Computed properties of Nb2WTiSi4 (Pmm2)

The starting structure is that of TiSi (Pmm2), with 1/2 of the Ti replaced by Nb and 1/4 of the Ti replaced by W in one ordered arrangement.

How was it computed?
Our DFT code relaxed the cell in r2SCAN, with our DFT code's soft PAW datasets, plane waves to 500 eV, Gaussian smearing of 0.1 eV. A copy was also relaxed with the hybrid HSE06 (our DFT code) and PBEsol (our DFT code).

Computing times, on virtual CPUs of a shared AMD EPYC server
Method | k-points | One run
r2SCAN (our DFT code) | 12×5×8 | 1.9 min on 1 CPU
r2SCAN (VASP) | 12×5×8 | not given
PBEsol (our DFT code) | 12×5×8 | 74 s on 1 CPU
r2SCAN+SOC (our DFT code) | 12×5×8 | 2.4 min on 2 CPUs
HSE06 (our DFT code) | 10×4×7 | 1.9 min on 4 CPUs
HSE12 (our DFT code) | 10×4×7 | 2.4 min on 4 CPUs
One run is the wall time to compute the 8-atom cell from scratch, at fixed geometry with those k-points, plus any analysis of its bands, orbitals and charges, which differs between methods.

HSE06 tends to make a metal's bands too wide and its moments too large, so a GGA is often nearer to measurement. The density of states is a broadened average over interpolated bands, and can be 20% or more from the value at the Fermi level itself.

Where are the atoms?
data_Nb2WTiSi4
_symmetry_space_group_name_H-M 'Pmm2'
_symmetry_Int_Tables_number 25
_cell_length_a 3.26
_cell_length_b 7.806
_cell_length_c 4.828
_cell_angle_alpha 90
_cell_angle_beta 90
_cell_angle_gamma 90
loop_
_atom_site_label
_atom_site_fract_x
_atom_site_fract_y
_atom_site_fract_z
Si1 0 0.2487 0.6296
Si2 0.5 0.2527 0.0991
Ti1 0 0 0.994
Nb1 0.5 0.5 0.4812
Nb2 0.5 0 0.4875
W1 0 0.5 0.986

What is known of its stability?
At 0 K, PBEsol finds an imaginary vibration in a supercell of 192 atoms, which may only come from too few k-points.

What does the calculation predict?
Formation energy (eV/atom): r2SCAN gives −0.283, HSE06 gives −0.338, PBEsol gives −0.379
Volume per atom (Å³): r2SCAN gives 15.35, HSE06 gives 15.20, PBEsol gives 15.10
Bulk modulus (GPa): PBEsol gives 179
Density of states at E_F (states/eV per atom): r2SCAN gives 0.44, HSE06 gives 0.31, PBEsol gives 0.49
Shear modulus (GPa): PBEsol gives 54
Debye temperature from elasticity (K): PBEsol gives 369

It has no band gap in r2SCAN. It has none in HSE06 or HSE12 either. The machine-learned potential MACE-MPA-0 disagrees on the bulk modulus, giving 132 GPa.